Crystal record: CoPdAs (Pnma)

The starting structure is that of RhCoAs (Pnma), with Rh replaced by Pd.

How was it computed?
The geometry is from PBE (Quantum ESPRESSO, 40 Ry cutoff) under symmetry constraints. Values from the machine-learned potential PET-OMat-S follow a separate relaxation.

Computing times, on virtual CPUs of a shared server
Method | k-points | One run
PBE (Quantum ESPRESSO) | 5×9×5 | 1.9 min on 8 CPUs
PET-OMat-S | n/a | under 1 s on 1 CPU
One run is the wall time to compute the 12-atom cell from scratch, at fixed geometry with those k-points, plus any analysis of its bands, orbitals and charges, which differs between methods.

The density of states is a broadened average over interpolated bands, and can be 20% or more from the value at the Fermi level itself. The properties listed below are for a state with no moment on Co.

What does the calculation predict?
Formation energy (eV/atom): PBE gives −0.270, PET-OMat-S gives −0.311
Volume per atom (Å³): PBE gives 13.86, PET-OMat-S gives 13.78
Bulk modulus (GPa): PET-OMat-S gives 165
Density of states within 0.4 eV of E_F (states/eV per atom): PBE gives 0.48

It has no band gap in PBE, and the states at the Fermi level are mainly Co d. In VASP, PBE gives a formation energy of −0.314 eV/atom.

What is known of its stability?
At 0 K, PET-OMat-S finds no imaginary vibration in a supercell of 24 atoms.

Where are the atoms?
data_CoPdAs
_symmetry_space_group_name_H-M 'Pnma'
_symmetry_Int_Tables_number 62
_cell_length_a 6.517
_cell_length_b 3.687
_cell_length_c 6.922
_cell_angle_alpha 90
_cell_angle_beta 90
_cell_angle_gamma 90
loop_
_atom_site_label
_atom_site_fract_x
_atom_site_fract_y
_atom_site_fract_z
Co1 0.3627 0.25 0.4311
As1 0.2205 0.25 0.126
Pd1 0.0295 0.75 0.3395